Relaxed structures: NbO

In NbO, every Nb atom was replaced by V, Sb, Ta or W. Each began in the structure of NbO, and the atoms and the lattice relaxed within its symmetry.

VO (Pm-3m), relaxed in r2SCAN (our DFT code):
{"group": "Pm-3m", "cell": {"a": 3.892}, "sites": [["O", "3d", 0, 0, 0.5], ["V", "3c", 0, 0.5, 0.5]]}

VO (Pm-3m), relaxed in WC (Quantum ESPRESSO):
{"group": "Pm-3m", "cell": {"a": 3.881}, "sites": [["O", "3d", 0, 0, 0.5], ["V", "3c", 0, 0.5, 0.5]]}

VO (Pm-3m), relaxed in r2SCAN+rVV10 (our DFT code):
{"group": "Pm-3m", "cell": {"a": 3.884}, "sites": [["O", "3d", 0, 0, 0.5], ["V", "3c", 0, 0.5, 0.5]]}

SbO (Pm-3m), unstable to distortion according to a learned potential, relaxed in r2SCAN (our DFT code):
{"group": "Pm-3m", "cell": {"a": 4.633}, "sites": [["O", "3d", 0, 0, 0.5], ["Sb", "3c", 0, 0.5, 0.5]]}

SbO (Pm-3m), unstable to distortion according to a learned potential, relaxed in WC (Quantum ESPRESSO):
{"group": "Pm-3m", "cell": {"a": 4.634}, "sites": [["O", "3d", 0, 0, 0.5], ["Sb", "3c", 0, 0.5, 0.5]]}

SbO (Pm-3m), unstable to distortion according to a learned potential, relaxed in r2SCAN+rVV10 (our DFT code):
{"group": "Pm-3m", "cell": {"a": 4.618}, "sites": [["O", "3d", 0, 0, 0.5], ["Sb", "3c", 0, 0.5, 0.5]]}

TaO (Pm-3m), relaxed in WC (Quantum ESPRESSO):
{"group": "Pm-3m", "cell": {"a": 4.201}, "sites": [["O", "3d", 0, 0, 0.5], ["Ta", "3c", 0, 0.5, 0.5]]}

TaO (Pm-3m), relaxed in r2SCAN+rVV10 (our DFT code):
{"group": "Pm-3m", "cell": {"a": 4.199}, "sites": [["O", "3d", 0, 0, 0.5], ["Ta", "3c", 0, 0.5, 0.5]]}

WO (Pm-3m), relaxed in r2SCAN (our DFT code):
{"group": "Pm-3m", "cell": {"a": 4.116}, "sites": [["O", "3d", 0, 0, 0.5], ["W", "3c", 0, 0.5, 0.5]]}

WO (Pm-3m), relaxed in PBEsol (our DFT code):
{"group": "Pm-3m", "cell": {"a": 4.1}, "sites": [["O", "3d", 0, 0, 0.5], ["W", "3c", 0, 0.5, 0.5]]}

WO (Pm-3m), relaxed in WC (Quantum ESPRESSO):
{"group": "Pm-3m", "cell": {"a": 4.117}, "sites": [["O", "3d", 0, 0, 0.5], ["W", "3c", 0, 0.5, 0.5]]}

WO (Pm-3m), relaxed in r2SCAN+rVV10 (our DFT code):
{"group": "Pm-3m", "cell": {"a": 4.107}, "sites": [["O", "3d", 0, 0, 0.5], ["W", "3c", 0, 0.5, 0.5]]}

VO (Pm-3m), held on the lattice of NbO, spin-polarized, relaxed in r2SCAN (our DFT code):
{"group": "Pm-3m", "cell": {"a": 4.218}, "sites": [["O", "3d", 0, 0, 0.5], ["V", "3c", 0, 0.5, 0.5]]}

VO (Pm-3m), held on the lattice of NbO, spin-polarized, relaxed in WC (Quantum ESPRESSO):
{"group": "Pm-3m", "cell": {"a": 4.2}, "sites": [["O", "3d", 0, 0, 0.5], ["V", "3c", 0, 0.5, 0.5]]}

VO (Pm-3m), held on the lattice of NbO, spin-polarized, relaxed in r2SCAN+rVV10 (our DFT code):
{"group": "Pm-3m", "cell": {"a": 4.209}, "sites": [["O", "3d", 0, 0, 0.5], ["V", "3c", 0, 0.5, 0.5]]}
